Relaxed structures: Nb2MoSi6

Biaxial strain was applied to Nb2MoSi6 in the (001) plane. Positive strain is tensile. Indices refer to the conventional cell of the ordered crystal (C222). On the hexagonal axes of the simpler crystal in which Nb and Mo aren't told apart, (001) is of the type {0001}. The atoms and the rest of the lattice relaxed, so that the only stress is the imposed one.

Nb2MoSi6 (C222), -0.75% biaxial strain in the (001) plane, relaxed in r2SCAN (VASP):
{"group": "C222", "cell": {"a": 4.68, "b": 8.192, "c": 6.556}, "sites": [["Mo", "2b", 0, 0.5, 0], ["Nb", "4k", 0.25, 0.25, 0.3344], ["Si", "4g", 0, 0.1606, 0], ["Si", "8l", 0.2407, 0.0781, 0.6689]]}

Nb2MoSi6 (C222), -0.75% biaxial strain in the (001) plane, relaxed in PBEsol (VASP):
{"group": "C222", "cell": {"a": 4.663, "b": 8.149, "c": 6.552}, "sites": [["Mo", "2b", 0, 0.5, 0], ["Nb", "4k", 0.25, 0.25, 0.3343], ["Si", "4g", 0, 0.1615, 0], ["Si", "8l", 0.2418, 0.0789, 0.669]]}

Nb2MoSi6 (C222), -1.5% biaxial strain in the (001) plane, relaxed in r2SCAN (VASP):
{"group": "C222", "cell": {"a": 4.645, "b": 8.13, "c": 6.58}, "sites": [["Mo", "2b", 0, 0.5, 0], ["Nb", "4k", 0.25, 0.25, 0.3343], ["Si", "4g", 0, 0.1609, 0], ["Si", "8l", 0.2411, 0.0784, 0.669]]}

Nb2MoSi6 (C222), -1.5% biaxial strain in the (001) plane, relaxed in PBEsol (VASP):
{"group": "C222", "cell": {"a": 4.628, "b": 8.088, "c": 6.576}, "sites": [["Mo", "2b", 0, 0.5, 0], ["Nb", "4k", 0.25, 0.25, 0.3343], ["Si", "4g", 0, 0.1616, 0], ["Si", "8l", 0.2421, 0.0791, 0.6691]]}

Nb2MoSi6 (C222), -2.25% biaxial strain in the (001) plane, relaxed in r2SCAN (VASP):
{"group": "C222", "cell": {"a": 4.61, "b": 8.068, "c": 6.605}, "sites": [["Mo", "2b", 0, 0.5, 0], ["Nb", "4k", 0.25, 0.25, 0.3343], ["Si", "4g", 0, 0.1611, 0], ["Si", "8l", 0.2414, 0.0787, 0.6691]]}

Nb2MoSi6 (C222), -2.25% biaxial strain in the (001) plane, relaxed in PBEsol (VASP):
{"group": "C222", "cell": {"a": 4.592, "b": 8.026, "c": 6.601}, "sites": [["Mo", "2b", 0, 0.5, 0], ["Nb", "4k", 0.25, 0.25, 0.3343], ["Si", "4g", 0, 0.1618, 0], ["Si", "8l", 0.2424, 0.0794, 0.6692]]}

Nb2MoSi6 (C222), -2.25% biaxial strain in the (001) plane, other dimensions held, relaxed in r2SCAN (VASP):
{"group": "C222", "cell": {"a": 4.61, "b": 8.068, "c": 6.533}, "sites": [["Mo", "2b", 0, 0.5, 0], ["Nb", "4k", 0.25, 0.25, 0.3343], ["Si", "4g", 0, 0.1609, 0], ["Si", "8l", 0.2411, 0.0785, 0.6689]]}

Nb2MoSi6 (C222), -2.25% biaxial strain in the (001) plane, other dimensions held, relaxed in PBEsol (VASP):
{"group": "C222", "cell": {"a": 4.592, "b": 8.026, "c": 6.529}, "sites": [["Mo", "2b", 0, 0.5, 0], ["Nb", "4k", 0.25, 0.25, 0.3343], ["Si", "4g", 0, 0.1616, 0], ["Si", "8l", 0.2421, 0.0792, 0.669]]}
